Relaxed structures: LaZnSi

In LaZnSi, every La atom was replaced by Ca or Y. Each began in the structure of LaZnSi, and the atoms and the lattice relaxed within its symmetry.

LaZnSi (I41md), relaxed in N12 (VASP):
{"group": "I4_1md", "cell": {"a": 4.194, "c": 14.534}, "sites": [["La", "4a", 0, 0, 0], ["Si", "4a", 0, 0, 0.4167], ["Zn", "4a", 0, 0, 0.5831]]}

LaZnSi (I41md), relaxed in rVV10 (VASP):
{"group": "I4_1md", "cell": {"a": 4.309, "c": 14.81}, "sites": [["La", "4a", 0, 0, 0.0001], ["Si", "4a", 0, 0, 0.4168], ["Zn", "4a", 0, 0, 0.5831]]}

LaZnSi (I41md), relaxed in r2SCAN+D3(BJ)-ATM+SOC (our DFT code):
{"group": "I4_1md", "cell": {"a": 4.268, "c": 14.621}, "sites": [["La", "4a", 0, 0, 0.0001], ["Si", "4a", 0, 0, 0.4168], ["Zn", "4a", 0, 0, 0.583]]}

LaZnSi (I41md), relaxed in HSE06 (our DFT code):
{"group": "I4_1md", "cell": {"a": 4.288, "c": 14.733}, "sites": [["La", "4a", 0, 0, 0.0001], ["Si", "4a", 0, 0, 0.4167], ["Zn", "4a", 0, 0, 0.5831]]}

LaZnSi (I41md), relaxed in HISS (our DFT code):
{"group": "I4_1md", "cell": {"a": 4.285, "c": 14.698}, "sites": [["La", "4a", 0, 0, 0.0001], ["Si", "4a", 0, 0, 0.4167], ["Zn", "4a", 0, 0, 0.5831]]}

LaZnSi (I41md), relaxed in LDA (CP2K):
{"group": "I4_1md", "cell": {"a": 4.204, "c": 14.45}, "sites": [["La", "4a", 0, 0, 0], ["Si", "4a", 0, 0, 0.4167], ["Zn", "4a", 0, 0, 0.5832]]}

CaZnSi (I41md), relaxed in PBEsol (our DFT code):
{"group": "I4_1md", "cell": {"a": 4.135, "c": 14.408}, "sites": [["Ca", "4a", 0, 0, 0.0003], ["Si", "4a", 0, 0, 0.4162], ["Zn", "4a", 0, 0, 0.5834]]}

CaZnSi (I41md), relaxed in N12 (VASP):
{"group": "I4_1md", "cell": {"a": 4.083, "c": 14.426}, "sites": [["Ca", "4a", 0, 0, 0], ["Si", "4a", 0, 0, 0.4169], ["Zn", "4a", 0, 0, 0.583]]}

CaZnSi (I41md), relaxed in rVV10 (VASP):
{"group": "I4_1md", "cell": {"a": 4.206, "c": 14.614}, "sites": [["Ca", "4a", 0, 0, 0.0003], ["Si", "4a", 0, 0, 0.4161], ["Zn", "4a", 0, 0, 0.5835]]}

CaZnSi (I41md), relaxed in r2SCAN+D3(BJ)-ATM+SOC (our DFT code):
{"group": "I4_1md", "cell": {"a": 4.159, "c": 14.399}, "sites": [["Ca", "4a", 0, 0, 0.0003], ["Si", "4a", 0, 0, 0.4158], ["Zn", "4a", 0, 0, 0.5837]]}

CaZnSi (I41md), relaxed in HSE06 (our DFT code):
{"group": "I4_1md", "cell": {"a": 4.212, "c": 14.59}, "sites": [["Ca", "4a", 0, 0, 0.0002], ["Si", "4a", 0, 0, 0.4159], ["Zn", "4a", 0, 0, 0.5838]]}

CaZnSi (I41md), relaxed in HISS (our DFT code):
{"group": "I4_1md", "cell": {"a": 4.208, "c": 14.546}, "sites": [["Ca", "4a", 0, 0, 0.0003], ["Si", "4a", 0, 0, 0.4157], ["Zn", "4a", 0, 0, 0.5838]]}

CaZnSi (I41md), relaxed in LDA (CP2K):
{"group": "I4_1md", "cell": {"a": 4.091, "c": 14.294}, "sites": [["Ca", "4a", 0, 0, 0.0002], ["Si", "4a", 0, 0, 0.4164], ["Zn", "4a", 0, 0, 0.5833]]}

YZnSi (I41md), relaxed in PBEsol (our DFT code):
{"group": "I4_1md", "cell": {"a": 4.024, "c": 14.136}, "sites": [["Si", "4a", 0, 0, 0.4173], ["Y", "4a", 0, 0, 0.9999], ["Zn", "4a", 0, 0, 0.5827]]}

YZnSi (I41md), relaxed in N12 (VASP):
{"group": "I4_1md", "cell": {"a": 3.989, "c": 14.118}, "sites": [["Si", "4a", 0, 0, 0.4174], ["Y", "4a", 0, 0, 0.9998], ["Zn", "4a", 0, 0, 0.5826]]}

YZnSi (I41md), relaxed in rVV10 (VASP):
{"group": "I4_1md", "cell": {"a": 4.089, "c": 14.351}, "sites": [["Si", "4a", 0, 0, 0.4173], ["Y", "4a", 0, 0, 0.9999], ["Zn", "4a", 0, 0, 0.5827]]}

YZnSi (I41md), relaxed in r2SCAN+D3(BJ)-ATM+SOC (our DFT code):
{"group": "I4_1md", "cell": {"a": 4.051, "c": 14.161}, "sites": [["Si", "4a", 0, 0, 0.4172], ["Y", "4a", 0, 0, 0], ["Zn", "4a", 0, 0, 0.5827]]}

YZnSi (I41md), relaxed in HSE06 (our DFT code):
{"group": "I4_1md", "cell": {"a": 4.075, "c": 14.303}, "sites": [["Si", "4a", 0, 0, 0.4172], ["Y", "4a", 0, 0, 0], ["Zn", "4a", 0, 0, 0.5827]]}

YZnSi (I41md), relaxed in HISS (our DFT code):
{"group": "I4_1md", "cell": {"a": 4.068, "c": 14.254}, "sites": [["Si", "4a", 0, 0, 0.4171], ["Y", "4a", 0, 0, 0.0001], ["Zn", "4a", 0, 0, 0.5827]]}

YZnSi (I41md), relaxed in LDA (CP2K):
{"group": "I4_1md", "cell": {"a": 3.982, "c": 14.015}, "sites": [["Si", "4a", 0, 0, 0.4173], ["Y", "4a", 0, 0, 0], ["Zn", "4a", 0, 0, 0.5826]]}

YZnSi (I41md), held on the lattice of LaZnSi, relaxed in r2SCAN (our DFT code):
{"group": "I4_1md", "cell": {"a": 4.289, "c": 14.673}, "sites": [["Si", "4a", 0, 0, 0.4165], ["Y", "4a", 0, 0, 0.0008], ["Zn", "4a", 0, 0, 0.5826]]}

YZnSi (I41md), held on the lattice of LaZnSi, relaxed in PBEsol (our DFT code):
{"group": "I4_1md", "cell": {"a": 4.226, "c": 14.553}, "sites": [["Si", "4a", 0, 0, 0.4167], ["Y", "4a", 0, 0, 0.0004], ["Zn", "4a", 0, 0, 0.5829]]}

YZnSi (I41md), held on the lattice of LaZnSi, relaxed in N12 (VASP):
{"group": "I4_1md", "cell": {"a": 4.194, "c": 14.534}, "sites": [["Si", "4a", 0, 0, 0.4167], ["Y", "4a", 0, 0, 0.0002], ["Zn", "4a", 0, 0, 0.5829]]}

YZnSi (I41md), held on the lattice of LaZnSi, relaxed in rVV10 (VASP):
{"group": "I4_1md", "cell": {"a": 4.309, "c": 14.809}, "sites": [["Si", "4a", 0, 0, 0.4166], ["Y", "4a", 0, 0, 0.0005], ["Zn", "4a", 0, 0, 0.5828]]}

YZnSi (I41md), held on the lattice of LaZnSi, relaxed in r2SCAN+D3(BJ)-ATM+SOC (our DFT code):
{"group": "I4_1md", "cell": {"a": 4.268, "c": 14.621}, "sites": [["Si", "4a", 0, 0, 0.4165], ["Y", "4a", 0, 0, 0.0007], ["Zn", "4a", 0, 0, 0.5827]]}

YZnSi (I41md), held on the lattice of LaZnSi, relaxed in HSE06 (our DFT code):
{"group": "I4_1md", "cell": {"a": 4.288, "c": 14.733}, "sites": [["Si", "4a", 0, 0, 0.4164], ["Y", "4a", 0, 0, 0.0008], ["Zn", "4a", 0, 0, 0.5827]]}

YZnSi (I41md), held on the lattice of LaZnSi, relaxed in HISS (our DFT code):
{"group": "I4_1md", "cell": {"a": 4.285, "c": 14.697}, "sites": [["Si", "4a", 0, 0, 0.4163], ["Y", "4a", 0, 0, 0.0009], ["Zn", "4a", 0, 0, 0.5826]]}

YZnSi (I41md), held on the lattice of LaZnSi, relaxed in LDA (CP2K):
{"group": "I4_1md", "cell": {"a": 4.204, "c": 14.452}, "sites": [["Si", "4a", 0, 0, 0.4166], ["Y", "4a", 0, 0, 0.0004], ["Zn", "4a", 0, 0, 0.5829]]}
